Crystal record: RbMgCrBr6 (P312)

The starting structure is a calculated one from the Alexandria database (agm005084875).

Structure relaxed by HSE06 in the program VASP. Also run on that structure: PBEsol+U+SOC (VASP; U = 3.7 eV on Cr d). Relaxed separately: r2SCAN (VASP) and the machine-learned potential PET-OMat-S.

Computing times, on virtual CPUs of a shared Intel Xeon server
Method | k-points | One run
HSE06 (VASP) | 3×3×2 | not given
r2SCAN (VASP) | 5×5×3 | not given
PBEsol+U+SOC (VASP) | 5×5×3 | not given
SCAN (GPAW) | 5×5×3 | 5.5 min on 4 CPUs
M08-HX (VASP) | 3×3×2 | not given
HSE06+BSE (VASP) | 4×4×3 | not given
PET-OMat-S | n/a | under 1 s on 1 CPU
PBEsol+DMFT (w2dynamics) | 6×6×4 | not given
One run is the wall time to compute the 9-atom cell from scratch, at fixed geometry with those k-points, plus any analysis of its bands, orbitals and charges, which differs between methods. Semilocal runs correct the energies, forces and stresses of HSE06 (VASP) for a coarse k-mesh, and a single run's time leaves them out. The time of a method with +BSE in its name includes its semilocal bands and screening, but not the run whose gap it borrows. DMFT's k-points and times are for primitive cells, which can have fewer atoms, and one run covers its bands and all the iterations of its loop.

The formation energy's elemental references include the Br2 molecule. The HSE06 k-mesh is coarse, which can put its gap about 0.05 eV off. The spins were started parallel, and another order may lie lower.

data_RbMgCrBr6
_symmetry_space_group_name_H-M 'P312'
_symmetry_Int_Tables_number 149
_cell_length_a 6.738
_cell_length_b 6.738
_cell_length_c 7.806
_cell_angle_alpha 90
_cell_angle_beta 90
_cell_angle_gamma 120
loop_
_atom_site_label
_atom_site_fract_x
_atom_site_fract_y
_atom_site_fract_z
Mg1 0.3333 0.6667 0.5
Cr1 0.6667 0.3333 0.5
Br1 0.3758 0.0163 0.3126
Rb1 0 0 0

Rb has 6 Br at 3.48 Å; Mg has 6 Br at 2.66 Å; Cr has 6 Br at 2.52 Å.

Property | Method and value
Band gap (eV) | HSE06 gives 3.27, r2SCAN gives 2.19, PBEsol+U+SOC gives 1.83
Formation energy (eV/atom) | HSE06 gives −1.511, r2SCAN gives −1.613, PET-OMat-S gives −1.394
Spin moment per atom (μB) | HSE06 gives 0.33, r2SCAN gives 0.33, PBEsol+U+SOC gives 0.33
Volume per atom (Å³) | HSE06 gives 34.10, r2SCAN gives 33.54, PET-OMat-S gives 34.64
Bulk modulus (GPa) | PET-OMat-S gives 14
Harmonic-mean hole mass (m_e) | r2SCAN gives 3.53

M08-HX typically makes a semiconductor's gap 2.1 eV too wide. The hybrid M08-HX in the program VASP disagrees on the band gap, giving 5.53 eV. Dynamical mean-field theory (PBEsol+DMFT in w2dynamics; U = 5.7 eV and J = 0.7 eV on Cr d; a static U of 3 eV on Br p) describes the paramagnet at 600 K. Such results depend on U and J, and a gap is typically 0.6 eV off. The paramagnet is an insulator, whose states are 66% Cr d just below the gap and 60% just above. It has a gap of about 1.8 eV and unscreened d moments of up to 3.2 μB. Excitons were added by the Bethe-Salpeter equation (HSE06+BSE, in VASP), on r2SCAN bands moved rigidly to the gap of HSE06. In tests, such excitons' binding energies lay 10 to 90% above those of published calculations. The ions are held still. In a polar crystal their screening weakens the real binding, at times severalfold if it is well under 1 eV. In a magnet the binding energy is rough, and excitons that flip a spin are left out. HSE06's gap is often 1 to 3 eV too narrow in a wide-gap crystal, and about 1 eV in a thin film, which puts the excitons too low by as much, and an index up to 15% too high. In HSE06+BSE, the lowest direct exciton's binding energy is 2.88 eV and the lowest bright exciton's energy is 2.12 eV. The binding energy counts from the smallest direct gap, and that exciton is dark or weak.

At 0 K, PET-OMat-S finds no imaginary vibration in a supercell of 72 atoms.